Computed properties of NdIrInAl3Ga (Fmmm)

NdIrInAl3Ga was derived from YIrInGa4 (P4/mmm) by replacing Y by Nd, then replacing 75% of the Ga by Al in an ordered pattern.

Method
Structure relaxed by PBEsol in the program VASP. Also run on that structure: r2SCAN (VASP). Relaxed separately: the machine-learned potential SevenNet-l3i5.

Computing times, on virtual CPUs of a shared Intel Xeon server
Method | k-points | One run
PBEsol (VASP) | 6×6×6 | 6.1 min on 16 CPUs
r2SCAN (VASP) | 6×6×6 | 17 min on 16 CPUs
SevenNet-l3i5 | n/a | under 1 s on 1 CPU
One run is the wall time to compute the 14-atom cell from scratch, at fixed geometry with those k-points, plus any analysis of its bands, orbitals and charges, which differs between methods.

PBEsol: Without U the 4f levels lie too near the Fermi level. r2SCAN: Without U the 4f levels lie too near the Fermi level. Bulk NdIrInAl3Ga was computed with parallel spins. At its relaxed geometry under PBEsol, one antiparallel start ends about 65 meV per magnetic atom lower, so the moment, gap and stability given are not the ground state's. The k-mesh alone can make changes of about 3% in the density of states, so its trend here is hardly resolved.

Structure
{"space_group": "Fmmm (No. 69)", "abc_angstrom": [8.756, 8.762, 13.907], "angles": [90, 90, 90], "sites": [["Al", "16j", 0.25, 0.25, 0.1551], ["Ga", "8i", 0, 0, 0.3485], ["Al", "8i", 0, 0, 0.1577], ["Nd", "8g", 0.2537, 0, 0], ["In", "8h", 0, 0.2457, 0], ["Ir", "8d", 0.25, 0, 0.25]]}

Stability
At 0 K, SevenNet-l3i5 finds no imaginary vibration in a supercell of 56 atoms.

Properties
Method | Formation energy (eV/atom) | Spin moment per atom (μB) | Volume per atom (Å³) | Bulk modulus (GPa)
PBEsol | −0.601 | 0.48 | 19.05 | n/a
SevenNet-l3i5 | −0.572 | n/a | 19.90 | 88
r2SCAN | n/a | 0.46 | n/a | n/a

It has no band gap in PBEsol, and the states at the Fermi level are mainly Nd f.